Computed properties of Y3FeNi2 (P4/mmm)

Y3FeNi2 was modelled from Y3RuNi2 (P4/mmm) by replacing Ru by Fe.

Structure relaxed by r2SCAN in a DFT program. Relaxed separately: the hybrid HSE06, PBEsol and the machine-learned potential MACE-MPA-0.

Computing times, on virtual CPUs of a shared Intel Xeon server
Method | k-points | One run
r2SCAN | 11×11×4 | 3.1 min on 1 CPU
PBEsol | 11×11×4 | 69 s on 1 CPU
HSE06 | 9×9×3 | 93 s on 4 CPUs
MACE-MPA-0 | n/a | under 1 s on 1 CPU
One run is the wall time to compute the 6-atom cell from scratch, at fixed geometry with those k-points, plus any analysis of its bands, orbitals and charges, which differs between methods.

The properties listed below are for a state with no moment on Fe or Ni. HSE06 tends to make a metal's bands too wide and its moments too large, so a GGA is often nearer to measurement. The density of states is a broadened average over interpolated bands, and can be 20% or more from the value at the Fermi level itself.

The crystal is tetragonal (P4/mmm). Its primitive cell in POSCAR format:
Y3FeNi2
1.0
3.3607 0 0
0 3.3607 0
0 0 10.0101
Ni Y Fe
2 3 1
Direct
0.5 0.5 0.1646
0.5 0.5 0.8354
0 0 0
0 0 0.3378
0 0 0.6622
0.5 0.5 0.5

Property | Method and value
Formation energy (eV/atom) | r2SCAN gives −0.063, HSE06 gives −0.031, PBEsol gives −0.171, MACE-MPA-0 gives −0.184
Volume per atom (Å³) | r2SCAN gives 18.84, HSE06 gives 19.03, PBEsol gives 18.17, MACE-MPA-0 gives 19.59
Bulk modulus (GPa) | HSE06 gives 88, PBEsol gives 96, MACE-MPA-0 gives 68
Density of states at E_F (states/eV per atom) | r2SCAN gives 0.61, HSE06 gives 0.38, PBEsol gives 0.67
Shear modulus (GPa) | PBEsol gives 41, MACE-MPA-0 gives 31
Debye temperature from elasticity (K) | PBEsol gives 315, MACE-MPA-0 gives 277
Highest phonon at Γ (cm⁻¹) | r2SCAN gives 203, HSE06 gives 207, PBEsol gives 204, MACE-MPA-0 gives 160

It has no band gap in r2SCAN, and the states at the Fermi level are mainly Y d, Ni d and Fe d. It has none in HSE06 either.

At 0 K, r2SCAN finds no imaginary vibration at the zone centre.